Relaxed structures: ScAuSn

In ScAuSn, every Sn atom was replaced by Si or Ge. Each began in the structure of ScAuSn, and the atoms and the lattice relaxed within its symmetry.

ScAuSi (F-43m), relaxed in PBEsol (VASP):
{"group": "F-43m", "cell": {"a": 6.118}, "sites": [["Au", "4c", 0.25, 0.25, 0.25], ["Sc", "4b", 0, 0, 0.5], ["Si", "4a", 0, 0, 0]]}

ScAuGe (F-43m), relaxed in PBEsol (VASP):
{"group": "F-43m", "cell": {"a": 6.195}, "sites": [["Au", "4c", 0.25, 0.25, 0.25], ["Ge", "4a", 0, 0, 0], ["Sc", "4b", 0, 0, 0.5]]}

ScAuGe (F-43m), held on the lattice of ScAuSn, relaxed in PBEsol (VASP):
{"group": "F-43m", "cell": {"a": 6.419}, "sites": [["Au", "4c", 0.25, 0.25, 0.25], ["Ge", "4a", 0, 0, 0], ["Sc", "4b", 0, 0, 0.5]]}
